Relaxed structures: Ba3Zn2Sn2

In Ba3Zn2Sn2, one Zn atom in 8 was replaced by Al or Hg. All runs used one cell of 28 atoms, in which the atoms and the lattice relaxed.

Ba3Zn2Sn2 (C2/m), relaxed in HSE06:
{"group": "C2/m", "cell": {"a": 12.484, "b": 5.189, "c": 8.173, "beta": 110.67}, "sites": [["Ba", "2a", 0, 0, 0], ["Ba", "4i", 0.1707, 0, 0.6311], ["Sn", "4i", 0.0241, 0.5, 0.3301], ["Zn", "4i", 0.1955, 0.5, 0.9318]]}

Al substituting for Zn in Ba3Zn2Sn2 (C2/m), 1 in 8, relaxed in r2SCAN:
28
Lattice="-3.1208 5.055 7.7624 -3.1208 -5.055 7.7624 12.6417 0 -0.1567" pbc="T T T"
Ba 12.628 0 -0.147
Al 3.594 0 0.431
Sn 5.492 0 2.506
Ba 9.279 0 2.673
Ba 6.563 -2.519 4.859
Ba 6.563 2.519 4.859
Sn 10.317 -2.548 5.027
Ba 0.221 0 4.951
Sn 10.317 2.548 5.027
Sn 3.974 0 5.146
Zn 5.945 0 7.129
Zn -0.379 -2.636 7.223
Zn -0.379 2.636 7.223
Ba 3.19 -2.551 7.679
Ba -3.077 0 7.747
Ba 3.19 2.551 7.679
Zn 6.77 -2.529 8.178
Zn 6.77 2.529 8.178
Zn 0.502 0 8.272
Sn -3.917 -2.546 10.332
Sn 2.462 0 10.262
Sn -3.917 2.546 10.332
Ba 6.149 0 10.439
Ba -0.193 -2.532 10.557
Ba -0.193 2.532 10.557
Ba -2.839 0 12.568
Sn 0.878 0 12.835
Zn 2.812 0 14.871

Al substituting for Zn in Ba3Zn2Sn2 (C2/m), 1 in 8, relaxed in PBEsol:
28
Lattice="-3.0186 4.9453 7.6164 -3.0186 -4.9453 7.6164 12.4352 0 -0.0703" pbc="T T T"
Ba 12.418 0 -0.068
Al 3.537 0 0.444
Sn 5.441 0 2.488
Ba 9.121 0 2.71
Ba 6.51 -2.468 4.808
Ba 0.288 0 4.833
Ba 6.51 2.468 4.808
Sn 10.18 -2.487 5.03
Sn 10.18 2.487 5.03
Sn 3.947 0 5.084
Zn -0.313 -2.516 7.118
Zn 5.889 0 7.082
Zn -0.313 2.516 7.118
Ba 3.201 -2.48 7.579
Ba -2.993 0 7.604
Ba 3.201 2.48 7.579
Zn 6.714 -2.474 8.066
Zn 0.525 0 8.101
Zn 6.714 2.474 8.066
Sn -3.781 -2.49 10.125
Sn 2.477 0 10.101
Sn -3.781 2.49 10.125
Ba 6.097 0 10.336
Ba -0.141 -2.464 10.396
Ba -0.141 2.464 10.396
Ba -2.7 0 12.349
Sn 0.934 0 12.668
Zn 2.868 0 14.681

Al substituting for Zn in Ba3Zn2Sn2 (C2/m), 1 in 8, relaxed in HSE06:
28
Lattice="-2.9858 5.1504 7.715 -2.9858 -5.1504 7.715 12.4999 0 0.0072" pbc="T T T"
Ba 12.471 0 0.049
Al 3.57 0 0.482
Sn 5.496 0 2.53
Ba 9.257 0 2.847
Ba 6.502 -2.565 4.875
Ba 0.246 0 4.904
Ba 6.502 2.565 4.875
Sn 10.213 -2.586 5.2
Sn 3.984 0 5.188
Sn 10.213 2.586 5.2
Zn -0.305 -2.692 7.212
Zn 5.908 0 7.225
Zn -0.305 2.692 7.212
Ba 3.268 -2.608 7.688
Ba -2.952 0 7.725
Ba 3.268 2.608 7.688
Zn 6.854 -2.556 8.249
Zn 6.854 2.556 8.249
Zn 0.658 0 8.262
Sn 2.641 0 10.234
Sn -3.724 -2.591 10.289
Sn -3.724 2.591 10.289
Ba -0.012 -2.589 10.564
Ba 6.271 0 10.585
Ba -0.012 2.589 10.564
Ba -2.692 0 12.52
Sn 1.009 0 12.81
Zn 2.924 0 14.892

Hg substituting for Zn in Ba3Zn2Sn2 (C2/m), 1 in 8, relaxed in r2SCAN:
28
Lattice="-3.0371 5.1186 7.6656 -3.0371 -5.1186 7.6656 12.6086 0 -0.0319" pbc="T T T"
Hg 3.541 0 0.485
Sn 5.656 0 2.624
Ba 9.312 0 2.756
Ba 0.292 0 4.831
Ba 6.59 -2.579 4.884
Ba 6.59 2.579 4.884
Sn 10.314 -2.556 5.072
Sn 3.992 0 5.132
Sn 10.314 2.556 5.072
Zn -0.346 -2.443 7.109
Zn 5.969 0 7.11
Zn -0.346 2.443 7.109
Ba 9.549 0 7.614
Ba 3.258 -2.566 7.675
Ba 3.258 2.566 7.675
Zn 6.85 -2.57 8.179
Zn 0.544 0 8.169
Zn 6.85 2.57 8.179
Sn -3.755 -2.554 10.186
Sn 2.514 0 10.199
Sn -3.755 2.554 10.186
Ba 6.258 0 10.413
Ba -0.029 -2.56 10.458
Ba -0.029 2.56 10.458
Ba -2.768 0 12.504
Sn 0.954 0 12.794
Zn 2.941 0 14.789
Ba 6.537 0 15.279

Hg substituting for Zn in Ba3Zn2Sn2 (C2/m), 1 in 8, relaxed in PBEsol:
28
Lattice="-2.9506 5 7.5402 -2.9506 -5 7.5402 12.415 0 0.0343" pbc="T T T"
Hg 3.495 0 0.477
Sn 5.575 0 2.594
Ba 9.162 0 2.779
Ba 6.538 -2.518 4.834
Ba 0.332 0 4.752
Ba 6.538 2.518 4.834
Sn 10.182 -2.499 5.064
Sn 3.959 0 5.093
Sn 10.182 2.499 5.064
Zn -0.3 -2.402 7.032
Zn -0.3 2.402 7.032
Zn 5.922 0 7.069
Ba 3.249 -2.504 7.582
Ba 9.447 0 7.552
Ba 3.249 2.504 7.582
Zn 0.581 0 8.035
Zn 6.78 -2.504 8.073
Zn 6.78 2.504 8.073
Sn -3.646 -2.496 10.006
Sn -3.646 2.496 10.006
Sn 2.534 0 10.056
Ba 0.001 -2.5 10.324
Ba 6.191 0 10.314
Ba 0.001 2.5 10.324
Ba -2.635 0 12.289
Sn 1.006 0 12.628
Zn 2.974 0 14.618
Ba 6.51 0 15.091

Hg substituting for Zn in Ba3Zn2Sn2 (C2/m), 1 in 8, relaxed in HSE06:
28
Lattice="-2.9143 5.1999 7.6431 -2.9143 -5.1999 7.6431 12.4799 0 0.1193" pbc="T T T"
Hg 3.56 0 0.511
Sn 5.642 0 2.665
Ba 9.292 0 2.915
Ba 0.295 0 4.815
Ba 6.536 -2.613 4.924
Ba 6.536 2.613 4.924
Sn 10.237 -2.598 5.219
Sn 3.978 0 5.206
Sn 10.237 2.598 5.219
Zn -0.303 -2.521 7.137
Zn -0.303 2.521 7.137
Zn 5.952 0 7.21
Ba 3.318 -2.607 7.726
Ba 9.552 0 7.744
Ba 3.318 2.607 7.726
Zn 0.686 0 8.189
Zn 6.924 -2.605 8.265
Zn 6.924 2.605 8.265
Sn -3.561 -2.598 10.146
Sn -3.561 2.598 10.146
Sn 2.648 0 10.233
Ba 0.139 -2.605 10.519
Ba 0.139 2.605 10.519
Ba 6.362 0 10.555
Ba -2.63 0 12.447
Sn 1.066 0 12.837
Zn 3.046 0 14.856
Ba 6.653 0 15.384
